Relaxed structures: Sn2SSe

Biaxial strain was applied to Sn2SSe in the (010) plane. Positive strain is tensile. Indices refer to the conventional cell of the ordered crystal (Pmn21). The atoms and the rest of the lattice relaxed, so that the only stress is the imposed one.

Sn2SSe (Pmn21), relaxed in rev-vdW-DF2 (VASP):
{"group": "Pmn2_1", "cell": {"a": 4.112, "b": 11.515, "c": 4.404}, "sites": [["S", "2a", 0, 0.8999, 0.5134], ["Se", "2a", 0, 0.3937, 0.9702], ["Sn", "2a", 0, 0.1255, 0.6175], ["Sn", "2a", 0, 0.6343, 0.8988]]}

Sn2SSe (Pmn21), -3% biaxial strain in the (010) plane, relaxed in rev-vdW-DF2 (VASP):
{"group": "Pmn2_1", "cell": {"a": 3.989, "b": 11.701, "c": 4.271}, "sites": [["S", "2a", 0, 0.9022, 0.5202], ["Se", "2a", 0, 0.3967, 0.9633], ["Sn", "2a", 0, 0.1258, 0.6022], ["Sn", "2a", 0, 0.6356, 0.9142]]}

Sn2SSe (Pmn21), -1.5% biaxial strain in the (010) plane, relaxed in rev-vdW-DF2 (VASP):
{"group": "Pmn2_1", "cell": {"a": 4.05, "b": 11.604, "c": 4.337}, "sites": [["S", "2a", 0, 0.9008, 0.5176], ["Se", "2a", 0, 0.3948, 0.9658], ["Sn", "2a", 0, 0.1255, 0.6108], ["Sn", "2a", 0, 0.6345, 0.9057]]}

Sn2SSe (Pmn21), +1.5% biaxial strain in the (010) plane, relaxed in rev-vdW-DF2 (VASP):
{"group": "Pmn2_1", "cell": {"a": 4.174, "b": 11.423, "c": 4.469}, "sites": [["S", "2a", 0, 0.8993, 0.5094], ["Se", "2a", 0, 0.3931, 0.9747], ["Sn", "2a", 0, 0.1257, 0.6242], ["Sn", "2a", 0, 0.6347, 0.8916]]}

Sn2SSe (Pmn21), +3% biaxial strain in the (010) plane, relaxed in rev-vdW-DF2 (VASP):
{"group": "Pmn2_1", "cell": {"a": 4.235, "b": 11.319, "c": 4.535}, "sites": [["S", "2a", 0, 0.8989, 0.5041], ["Se", "2a", 0, 0.3925, 0.9807], ["Sn", "2a", 0, 0.1264, 0.6295], ["Sn", "2a", 0, 0.6355, 0.8857]]}

Sn2SSe (Pmn21), +3% biaxial strain in the (010) plane, other dimensions held, relaxed in rev-vdW-DF2 (VASP):
{"group": "Pmn2_1", "cell": {"a": 4.235, "b": 11.514, "c": 4.535}, "sites": [["S", "2a", 0, 0.9005, 0.5054], ["Se", "2a", 0, 0.3936, 0.9785], ["Sn", "2a", 0, 0.1243, 0.6296], ["Sn", "2a", 0, 0.6328, 0.8865]]}
